Sc2Fe12GaGe11 (P-6m2)

The starting structure is that of Sc2Mn12GaGe11 (P-6m2), with Mn replaced by Fe.

VASP relaxed the atoms and the lattice in PBE, with PBE PAW potentials (Sc_sv, Fe_pv, Ga_d, Ge_d), a 520 eV cutoff, Gaussian smearing of 0.1 eV and 6×6×2 k-points along the computed cell's own vectors. The spins are collinear and spin–orbit coupling is left out, so no moment has an orbital part. An atom's moment is the part within a sphere round it, so the atoms' moments needn't add up to the cell's. In a test, such moments on V to Ni lay typically 0.2 to 0.4 μB from measured ordered moments. In a test, a search of spin orders like the one below ended with antiparallel spins for three in four known antiferromagnets, and with parallel ones for seven in eight ferromagnets.

Computing times, on virtual CPUs of a shared Intel Xeon server
Method | k-points | Work | Runs | Total CPU time
PBE (VASP) | 6×6×2 | 1 cell of 26 atoms, relaxed | 6 | 60 h
A total includes any relaxation, mostly from another method's geometry, and further runs for band edges, spin states, other properties or references, whose cells and meshes can differ.

The PBE formation energy is against the pure elements, each relaxed by the same method, and has no fitted corrections. In a test on known compounds, such values lay typically 0.05 eV per atom from measured enthalpies, and over 0.18 in one case of ten. It doesn't show whether the crystal is stable against other compounds.

Property | Method and value
Net spin moment of the 26-atom cell | PBE gives 0.00 μB
Formation energy | PBE gives −0.297 eV/atom
Volume | PBE gives 13.67 Å³ per atom

In PBE the state given has antiparallel spins that cancel, and no gap or one of under 0.1 eV. Its spins started with sizes of 3 μB on Fe. The crystal was first relaxed from a start with parallel spins, and two other patterns of signs were then tried at that geometry. The lower lay 24 meV per atom of Fe below the first state, so it was relaxed in its turn and is the one given. The first had parallel spins, with a net moment of 21.09 μB for this cell. An order that wasn't tried may lie lower. The relaxation kept the symmetry of the atoms and their starting spins. Any distortions of under 0.02 Å were then averaged out.

The crystal is hexagonal (P-6m2). Its 26-atom cell in fractional coordinates:
a, b, c = 5.027, 5.027, 16.242 Å; α, β, γ = 90°, 90°, 120°
Sc 0.6667 0.3333 0.7504
Sc 0.6667 0.3333 0.2496
Fe 0.1669 0.3338 0.6271
Fe 0.1665 0.333 0.1249
Fe 0.6662 0.8331 0.6271
Fe 0.667 0.8335 0.1249
Fe 0.1669 0.8331 0.6271
Fe 0.1665 0.8335 0.1249
Fe 0.1669 0.3338 0.3729
Fe 0.1665 0.333 0.8751
Fe 0.6662 0.8331 0.3729
Fe 0.667 0.8335 0.8751
Fe 0.1669 0.8331 0.3729
Fe 0.1665 0.8335 0.8751
Ga 0 0 0.5
Ge 0 0 0.2488
Ge 0 0 0.7512
Ge 0.3333 0.6667 0.7514
Ge 0.3333 0.6667 0.2486
Ge 0.6667 0.3333 0.5793
Ge 0.6667 0.3333 0.079
Ge 0.6667 0.3333 0.4207
Ge 0.6667 0.3333 0.921
Ge 0 0 0
Ge 0.3333 0.6667 0.5
Ge 0.3333 0.6667 0

Spin moments in μB, in the same order of atoms:
PBE: −0.01 0.01 1.84 1.76 1.84 1.76 1.84 1.76 −1.84 −1.76 −1.84 −1.76 −1.84 −1.76 0.00 0.00 0.00 0.00 0.00 −0.06 −0.06 0.06 0.06 0.00 0.00 0.00